Relaxed structures: TiV2S4Se2

In TiV2S4Se2, every Ti atom was replaced by Ge, Zr, Mo or Hf. Each began in the structure of TiV2S4Se2, and the atoms and the lattice relaxed within its symmetry.

TiV2S4Se2 (P-3m1), spin-polarized, relaxed in LDA (VASP) (doubtful):
{"group": "P-3m1", "cell": {"a": 3.225, "c": 17.079}, "sites": [["S", "2d", "1/3", "2/3", 0.0857], ["S", "2d", "1/3", "2/3", 0.7637], ["Se", "2d", "1/3", "2/3", 0.4111], ["Ti", "1a", 0, 0, 0], ["V", "2c", 0, 0, 0.3169]]}

TiV2S4Se2 (P-3m1), spin-polarized, relaxed in vdW-DF2 (VASP):
{"group": "P-3m1", "cell": {"a": 3.487, "c": 18.368}, "sites": [["S", "2d", "1/3", "2/3", 0.0778], ["S", "2d", "1/3", "2/3", 0.7539], ["Se", "2d", "1/3", "2/3", 0.4072], ["Ti", "1a", 0, 0, 0], ["V", "2c", 0, 0, 0.3178]]}

TiV2S4Se2 (P-3m1), spin-polarized, relaxed in vdW-DF (SIESTA):
{"group": "P-3m1", "cell": {"a": 3.443, "c": 18.616}, "sites": [["S", "2d", "1/3", "2/3", 0.0775], ["S", "2d", "1/3", "2/3", 0.7535], ["Se", "2d", "1/3", "2/3", 0.4067], ["Ti", "1a", 0, 0, 0], ["V", "2c", 0, 0, 0.3183]]}

GeV2S4Se2 (P-3m1), spin-polarized, relaxed in vdW-DF2 (VASP):
{"group": "P-3m1", "cell": {"a": 3.51, "c": 18.406}, "sites": [["Ge", "1a", 0, 0, 0], ["S", "2d", "1/3", "2/3", 0.0783], ["S", "2d", "1/3", "2/3", 0.7521], ["Se", "2d", "1/3", "2/3", 0.4077], ["V", "2c", 0, 0, 0.3188]]}

GeV2S4Se2 (P-3m1), spin-polarized, relaxed in r2SCAN+rVV10 (our DFT code):
{"group": "P-3m1", "cell": {"a": 3.365, "c": 17.802}, "sites": [["Ge", "1a", 0, 0, 0], ["S", "2d", "1/3", "2/3", 0.0782], ["S", "2d", "1/3", "2/3", 0.7534], ["Se", "2d", "1/3", "2/3", 0.4108], ["V", "2c", 0, 0, 0.3212]]}

ZrV2S4Se2 (P-3m1), spin-polarized, relaxed in vdW-DF2 (VASP):
{"group": "P-3m1", "cell": {"a": 3.598, "c": 18.319}, "sites": [["S", "2d", "1/3", "2/3", 0.0836], ["S", "2d", "1/3", "2/3", 0.7471], ["Se", "2d", "1/3", "2/3", 0.4096], ["V", "2c", 0, 0, 0.3217], ["Zr", "1a", 0, 0, 0]]}

ZrV2S4Se2 (P-3m1), spin-polarized, relaxed in r2SCAN+rVV10 (our DFT code):
{"group": "P-3m1", "cell": {"a": 3.474, "c": 17.617}, "sites": [["S", "2d", "1/3", "2/3", 0.0871], ["S", "2d", "1/3", "2/3", 0.7482], ["Se", "2d", "1/3", "2/3", 0.4129], ["V", "2c", 0, 0, 0.3241], ["Zr", "1a", 0, 0, 0]]}

MoV2S4Se2 (P-3m1), spin-polarized, unstable to distortion according to a learned potential, relaxed in vdW-DF2 (VASP) (doubtful):
{"group": "P-3m1", "cell": {"a": 3.433, "c": 18.567}, "sites": [["Mo", "1a", 0, 0, 0], ["S", "2d", "1/3", "2/3", 0.0818], ["S", "2d", "1/3", "2/3", 0.7542], ["Se", "2d", "1/3", "2/3", 0.4075], ["V", "2c", 0, 0, 0.3183]]}

MoV2S4Se2 (P-3m1), spin-polarized, unstable to distortion according to a learned potential, relaxed in r2SCAN+rVV10 (our DFT code) (doubtful):
{"group": "P-3m1", "cell": {"a": 3.294, "c": 17.873}, "sites": [["Mo", "1a", 0, 0, 0], ["S", "2d", "1/3", "2/3", 0.0845], ["S", "2d", "1/3", "2/3", 0.7563], ["Se", "2d", "1/3", "2/3", 0.4103], ["V", "2c", 0, 0, 0.3198]]}

HfV2S4Se2 (P-3m1), spin-polarized, relaxed in rVV10 (our DFT code):
{"group": "P-3m1", "cell": {"a": 3.495, "c": 17.624}, "sites": [["Hf", "1a", 0, 0, 0], ["S", "2d", "1/3", "2/3", 0.0869], ["S", "2d", "1/3", "2/3", 0.7498], ["Se", "2d", "1/3", "2/3", 0.4138], ["V", "2c", 0, 0, 0.3233]]}

HfV2S4Se2 (P-3m1), spin-polarized, relaxed in LDA (VASP) (doubtful):
{"group": "P-3m1", "cell": {"a": 3.331, "c": 16.958}, "sites": [["Hf", "1a", 0, 0, 0], ["S", "2d", "1/3", "2/3", 0.0915], ["S", "2d", "1/3", "2/3", 0.754], ["Se", "2d", "1/3", "2/3", 0.4172], ["V", "2c", 0, 0, 0.3244]]}

HfV2S4Se2 (P-3m1), spin-polarized, relaxed in vdW-DF2 (VASP):
{"group": "P-3m1", "cell": {"a": 3.583, "c": 18.342}, "sites": [["Hf", "1a", 0, 0, 0], ["S", "2d", "1/3", "2/3", 0.0824], ["S", "2d", "1/3", "2/3", 0.7479], ["Se", "2d", "1/3", "2/3", 0.4094], ["V", "2c", 0, 0, 0.3214]]}

HfV2S4Se2 (P-3m1), spin-polarized, relaxed in r2SCAN+rVV10 (our DFT code):
{"group": "P-3m1", "cell": {"a": 3.456, "c": 17.669}, "sites": [["Hf", "1a", 0, 0, 0], ["S", "2d", "1/3", "2/3", 0.0856], ["S", "2d", "1/3", "2/3", 0.7488], ["Se", "2d", "1/3", "2/3", 0.4126], ["V", "2c", 0, 0, 0.3238]]}

HfV2S4Se2 (P-3m1), spin-polarized, relaxed in vdW-DF (SIESTA):
{"group": "P-3m1", "cell": {"a": 3.537, "c": 18.563}, "sites": [["Hf", "1a", 0, 0, 0], ["S", "2d", "1/3", "2/3", 0.0816], ["S", "2d", "1/3", "2/3", 0.7479], ["Se", "2d", "1/3", "2/3", 0.4087], ["V", "2c", 0, 0, 0.3216]]}

HfV2S4Se2 (P-3m1), held on the lattice of TiV2S4Se2, spin-polarized, relaxed in rVV10 (our DFT code):
{"group": "P-3m1", "cell": {"a": 3.38, "c": 17.716}, "sites": [["Hf", "1a", 0, 0, 0], ["S", "2d", "1/3", "2/3", 0.0891], ["S", "2d", "1/3", "2/3", 0.7536], ["Se", "2d", "1/3", "2/3", 0.4142], ["V", "2c", 0, 0, 0.3224]]}

HfV2S4Se2 (P-3m1), held on the lattice of TiV2S4Se2, spin-polarized, relaxed in vdW-DF2 (VASP):
{"group": "P-3m1", "cell": {"a": 3.487, "c": 18.37}, "sites": [["Hf", "1a", 0, 0, 0], ["S", "2d", "1/3", "2/3", 0.0843], ["S", "2d", "1/3", "2/3", 0.7502], ["Se", "2d", "1/3", "2/3", 0.4104], ["V", "2c", 0, 0, 0.3213]]}

HfV2S4Se2 (P-3m1), held on the lattice of TiV2S4Se2, spin-polarized, relaxed in r2SCAN+rVV10 (our DFT code):
{"group": "P-3m1", "cell": {"a": 3.359, "c": 17.672}, "sites": [["Hf", "1a", 0, 0, 0], ["S", "2d", "1/3", "2/3", 0.0878], ["S", "2d", "1/3", "2/3", 0.7519], ["Se", "2d", "1/3", "2/3", 0.4133], ["V", "2c", 0, 0, 0.3233]]}
